Orthorhombic Ba6ZnHg2In3 from first principles

This crystal was built from Ba2ZnIn (Fm-3m) by replacing 66.7% of the Zn by Hg in an ordered pattern.

Method
We optimised the atoms and lattice with plane-wave PBEsol, keeping the symmetry. For comparison we relaxed it with the hybrid HSE06 and the machine-learned potential MACE-MPA-0.

Computing times, on virtual CPUs of a shared AMD EPYC server
Method | k-points | One run
PBEsol | 6×6×6 | 95 s on 1 CPU
r2SCAN | 6×6×6 | 64 s on 2 CPUs
HSE06 | 6×6×6 | 62 s on 16 CPUs
MACE-MPA-0 | n/a | under 1 s on 1 CPU
One run is the wall time to compute the 12-atom cell from scratch, at fixed geometry with those k-points, plus any analysis of its bands, orbitals and charges, which differs between methods.

HSE06 tends to make a metal's bands too wide and its moments too large, so a GGA is often nearer to measurement. The density of states is a broadened average over interpolated bands, and can be 20% or more from the value at the Fermi level itself. The k-mesh alone can make changes of about 3% in the density of states, so its trend here is hardly resolved.

Properties
Property | Method and value
Formation energy (eV/atom) | PBEsol gives −0.429, HSE06 gives −0.437, MACE-MPA-0 gives −0.408
Volume per atom (Å³) | PBEsol gives 35.05, HSE06 gives 37.92, MACE-MPA-0 gives 37.68
Bulk modulus (GPa) | PBEsol gives 27, MACE-MPA-0 gives 26
Density of states within 0.4 eV of E_F (states/eV per atom) | PBEsol gives 0.72, HSE06 gives 0.68
Shear modulus (GPa) | PBEsol gives 16, MACE-MPA-0 gives 17
Debye temperature from elasticity (K) | PBEsol gives 160, MACE-MPA-0 gives 164

It has no band gap in PBEsol. It has none in HSE06 either.

Stability
At 0 K, PBEsol finds no imaginary vibration at the zone centre.

Structure
{"space_group": "Immm (No. 71)", "abc_angstrom": [5.822, 8.268, 17.474], "angles": [90, 90, 90], "sites": [["Zn", "2a", 0, 0, 0], ["Hg", "4i", 0, 0, 0.3339], ["In", "2d", 0, 0.5, 0], ["In", "4j", 0.5, 0, 0.1665], ["Ba", "4h", 0.5, 0.2473, 0], ["Ba", "8l", 0, 0.2486, 0.166]]}